Computed properties of Na3LiS4 (Amm2)

This crystal was built from LiO (P42/mnm) by replacing 75% of the Li by Na in an ordered pattern, then replacing O by S.

Method
Structure relaxed by HSE06 in the program VASP. Relaxed separately: r2SCAN (VASP) and the machine-learned potential SevenNet-0.

Computing times, on virtual CPUs of a shared Intel Xeon server
Method | k-points | One run
HSE06 (VASP) | 4×3×3 | not given
r2SCAN (VASP) | 6×4×4 | not given
rSCAN (Quantum ESPRESSO) | 6×4×4 | 3.1 min on 6 CPUs
HSE06+BSE (VASP) | 6×5×5 | not given
SevenNet-0 | n/a | under 1 s on 1 CPU
One run is the wall time to compute the 8-atom cell from scratch, at fixed geometry with those k-points, plus any analysis of its bands, orbitals and charges, which differs between methods. Semilocal runs correct the energies, forces and stresses of HSE06 (VASP) for a coarse k-mesh, and a single run's time leaves them out. The time of a method with +BSE in its name includes its semilocal bands and screening, but not the run whose gap it borrows.

A machine-learned potential finds that this structure, once disturbed, distorts and gains at least 17 meV per atom. The formation energy's elemental references include the S8 molecule. The HSE06 k-mesh is coarse, which can put its gap about 0.05 eV off.

Structure
data_Na3LiS4
_symmetry_space_group_name_H-M 'Amm2'
_symmetry_Int_Tables_number 38
_cell_length_a 4.939
_cell_length_b 9.502
_cell_length_c 8.799
_cell_angle_alpha 90
_cell_angle_beta 90
_cell_angle_gamma 90
loop_
_atom_site_label
_atom_site_fract_x
_atom_site_fract_y
_atom_site_fract_z
Na1 0 0.2268 0.0002
Na2 0.5 0 0.2738
Li1 0.5 0 0.7326
S1 0 0 0.3949
S2 0 0 0.6359
S3 0.5 0.389 0.4812

Na has 4 S at 2.69 to 2.86 Å; Li has 4 S at 2.43 to 2.61 Å.

Properties
Property | HSE06 | r2SCAN | SevenNet-0
Band gap (eV) | 2.96 | 2.19 | n/a
Formation energy (eV/atom) | −0.867 | −0.948 | −0.801
Volume per atom (Å³) | 25.81 | 24.93 | 23.84
Harmonic-mean hole mass (m_e) | n/a | 2.29 | n/a
Highest TO phonon at Γ (cm⁻¹) | n/a | n/a | 436

In HSE06 the gap is indirect; the valence edge is mainly S p. Excitons were added by the Bethe-Salpeter equation (HSE06+BSE, in VASP), on r2SCAN bands moved rigidly to the gap of HSE06. In tests, such excitons' binding energies lay 10 to 90% above those of published calculations. The ions are held still. In a polar crystal their screening weakens the real binding, at times severalfold if it is well under 1 eV. In HSE06+BSE, the lowest direct exciton's binding energy is 1.80 eV. The binding energy counts from the smallest direct gap, and that exciton is dark or weak.

Stability
At 0 K, PBEsol in the program VASP finds it unstable, with imaginary vibration at the zone centre (down to 43i cm⁻¹).